Ni7Al2Ga2 (P-6m2)

Ni7Al2Ga2 was modelled from Ni7Al2Si2 (P-6m2; itself made from Ni7Ga2Ge2 by substitution) by replacing Si by Ga.

PBE: plane-wave DFT (VASP), gave the structure
PET-OMat-S: machine-learned potential, relaxed for itself

Computing times, on virtual CPUs of a shared server
Method | k-points | One run
PBE (VASP) | 10×10×4 | 3.2 min on 2 CPUs
PET-OMat-S | n/a | under 1 s on 1 CPU
One run is the wall time to compute the 11-atom cell from scratch, at fixed geometry with those k-points, plus any analysis of its bands, orbitals and charges, which differs between methods.

A machine-learned potential finds that this structure, once disturbed, distorts and gains at least 13 meV per atom. The density of states is a broadened average over interpolated bands, and can be 20% or more from the value at the Fermi level itself. The properties listed below are for a state with no moment on Ni.

The crystal is hexagonal, P-6m2 (No. 187), with a = 4.010 Å, c = 9.857 Å. Its sites are Al 1e (2/3, 1/3, 0), 1f (2/3, 1/3, 1/2); Ga 2h (1/3, 2/3, 0.267); Ni 2g (0, 0, 0.125), 2g (0, 0, 0.377), 2i (2/3, 1/3, 0.251), 1c (1/3, 2/3, 0).

At 0 K, PET-OMat-S finds it unstable, with imaginary vibration at the zone centre (down to 64i cm⁻¹).

Method | Formation energy (eV/atom) | Volume per atom (Å³) | Bulk modulus (GPa) | Density of states within 0.4 eV of E_F (states/eV per atom)
PBE | −0.371 | 12.48 | n/a | 0.65
PET-OMat-S | −0.365 | 12.35 | 153 | n/a

It has no band gap in PBE, and the states at the Fermi level are mainly Ni d.